Crystal record: TaMo3S6Se2 (Imm2)

The starting structure is that of MoS2 (P6_3/mmc), with 1/4 of the S replaced by Se and 1/4 of the Mo replaced by Ta in one ordered arrangement.

The geometry is from PBE+D3(BJ) (420 eV cutoff) under symmetry constraints.

Computing times, on virtual CPUs of a shared Intel Xeon (Granite Rapids) server
Method | k-points | One run
PBE+D3(BJ) | 10×10×10 | 3.6 min on 4 CPUs
r2SCAN+D3(BJ) | 10×10×10 | 4.6 min on 2 CPUs
One run is the wall time to compute the 12-atom cell from scratch, at fixed geometry with those k-points, plus any analysis of its bands, orbitals and charges, which differs between methods.

The density of states is a broadened average over interpolated bands, and can be 20% or more from the value at the Fermi level itself. The orbitals' densities at the program's own Fermi level add up to more than the PBE+D3(BJ) density of states. Two such values in three are over 10% too low, and some by half. The formation energy's elemental references include the S8 molecule. The k-mesh alone can make changes of about 3% in the density of states, so its trend here is hardly resolved.

The crystal is orthorhombic (Imm2). Its primitive cell in fractional coordinates:
a, b, c = 3.225, 5.582, 12.548 Å; α, β, γ = 77.15°, 82.62°, 90°
S 0.9363 0.2648 0.1274
S 0.1876 0.8551 0.6249
S 0.0637 0.3921 0.8726
S 0.8124 0.48 0.3751
S 0.4351 0.7705 0.1298
S 0.5649 0.9003 0.8702
Se 0.3205 0.9887 0.359
Se 0.6795 0.3477 0.641
Mo 0.5 0.164 0
Mo 0.75 0.0845 0.5001
Mo 0.25 0.5845 0.4999
Ta 0 0.668 0

Formation energy (eV/atom): PBE+D3(BJ) gives −0.975
Volume per atom (Å³): PBE+D3(BJ) gives 18.20
Density of states within 0.4 eV of E_F (states/eV per atom): PBE+D3(BJ) gives 0.24

It has no band gap in PBE+D3(BJ), and the states at the Fermi level are mainly Mo d, S p and Ta d.